Cs4LiNiBr8 (P4/mmm)

This crystal was modelled from Cs4LiFeBr8 (C2/m; itself made from Cs2PtCl4 by substitution) by replacing Fe by Ni.

Method
Structure relaxed by PBEsol in the program VASP. Relaxed separately: the machine-learned potential PET-OMat-S.

Computing times, on virtual CPUs of a shared server
Method | k-points | One run
PBEsol (VASP) | 4×4×3 | 3.4 min on 12 CPUs
PET-OMat-S | n/a | under 1 s on 1 CPU
One run is the wall time to compute the 14-atom cell from scratch, at fixed geometry with those k-points, plus any analysis of its bands, orbitals and charges, which differs between methods.

The density of states is a broadened average over interpolated bands, and can be 20% or more from the value at the Fermi level itself. The orbitals' densities at the program's own Fermi level add up to more than the PBEsol density of states. Two such values in three are over 10% too low, and some by half. PBEsol often misses the gap of magnetic compounds like this one. The formation energy's elemental references include the Br2 molecule. The spins were started parallel, and another order may lie lower.

Properties
Method | Formation energy (eV/atom) | Spin moment per atom (μB) | Volume per atom (Å³) | Density of states within 0.4 eV of E_F (states/eV per atom)
PBEsol | −1.391 | 0.03 | 41.18 | 0.42
PET-OMat-S | −1.416 | n/a | 45.00 | n/a

It has no band gap in PBEsol, and the states at the Fermi level are mainly Br p and Ni d.

Stability
At 0 K, PET-OMat-S finds almost no stiffness against one strain.

Structure
The crystal is tetragonal (P4/mmm). Its primitive cell in POSCAR format:
Cs4LiNiBr8
1.0
7.7683 0 0
0 7.7683 0
0 0 9.5542
Li Ni Br Cs
1 1 8 4
Direct
0 0 0.5
0 0 0
0.7657 0.7657 0.5
0.7901 0.7901 0
0.2099 0.7901 0
0.7657 0.2343 0.5
0.7901 0.2099 0
0.2343 0.2343 0.5
0.2099 0.2099 0
0.2343 0.7657 0.5
0.5 0 0.7384
0 0.5 0.2616
0.5 0 0.2616
0 0.5 0.7384